Crystal record: TiCuW2 (R3m)

TiCuW2 was derived from TiCuAl2 (R3m; itself made from Al by substitution) by replacing Al by W.

VASP relaxed the cell in PBEsol, with PBE PAW potentials (Ti_sv, Cu, W_sv), a 500 eV cutoff, Gaussian smearing of 0.1 eV. A copy was also relaxed with the machine-learned potential PET-OMat-S.

Computing times, on virtual CPUs of a shared server
Method | k-points | One run
PBEsol (VASP) | 15×15×15 | 2.9 min on 2 CPUs
SCAN (VASP) | 15×15×15 | 6.2 min on 4 CPUs
PET-OMat-S | n/a | under 1 s on 1 CPU
One run is the wall time to compute the 4-atom cell from scratch, at fixed geometry with those k-points, plus any analysis of its bands, orbitals and charges, which differs between methods.

A machine-learned potential finds that this structure, once disturbed, distorts and gains at least 233 meV per atom. The plasma energy is the unscreened one, from the bands' slopes on the Fermi surface, which was sampled on a fine grid of its own, and not on the k-mesh. It is not the plasmon's energy, which is shifted by transitions between bands. Among metals that have been measured, Drude fits to optical data mostly come within 10% of such values for simple and noble metals. They are up to about 40% lower for transition metals and their compounds, and lower still for strongly correlated ones. The mean over directions is a root mean square, and can be far from the value in any one direction: here the values in the basal plane and along c differ by a factor of up to 1.7. Spin-orbit coupling can matter with W: in tests on metals with 5d elements, it lowered the plasma energy by 5% typically and 17% at most. The product ρλ of resistivity and mean free path follows from the Fermi surface alone, which was sampled on a fine grid of its own, and not on the k-mesh. It assumes one mean free path λ for all electrons, and gives neither ρ nor λ by itself. The smaller it is, the less resistivity a thin film's or wire's surfaces add. As a guide to real films it is rough: among metals that have been measured, fits to resistivity against thickness match it for some, and are larger for most, at times tenfold. The mean over directions is a harmonic one, and can be far from the value in any one direction: here the values in the basal plane and along c differ by a factor of up to 2.5. Spin-orbit coupling can matter with W: in tests on W and Pt, it raised ρλ by 10 to 25%.

The crystal is trigonal (R3m). Its primitive cell in POSCAR format:
TiCuW2
1.0
2.7276 0 0
-1.3638 -2.3622 0
0 1.5748 -9.3823
W Ti Cu
2 1 1
Direct
0.7502 0.5004 0.2506
0.5039 0.0077 0.5116
0.996 0.992 0.988
0.2499 0.4999 0.7498

Property | Method and value
Formation energy (eV/atom) | PBEsol gives 0.334, PET-OMat-S gives 0.317
Volume per atom (Å³) | PBEsol gives 15.11, PET-OMat-S gives 15.62
Drude plasma energy (mean over directions), in eV | PBEsol gives 4.86
Resistivity times mean free path, ρλ (mean over directions), in 10⁻¹⁶ Ω m² | PBEsol gives 7.95

It has no band gap in PBEsol, and the states at the Fermi level are mainly W d and Ti d.

At 0 K, PET-OMat-S finds it unstable, with imaginary vibration at the zone centre (down to 63i cm⁻¹). In PBEsol it is unstable against its elements.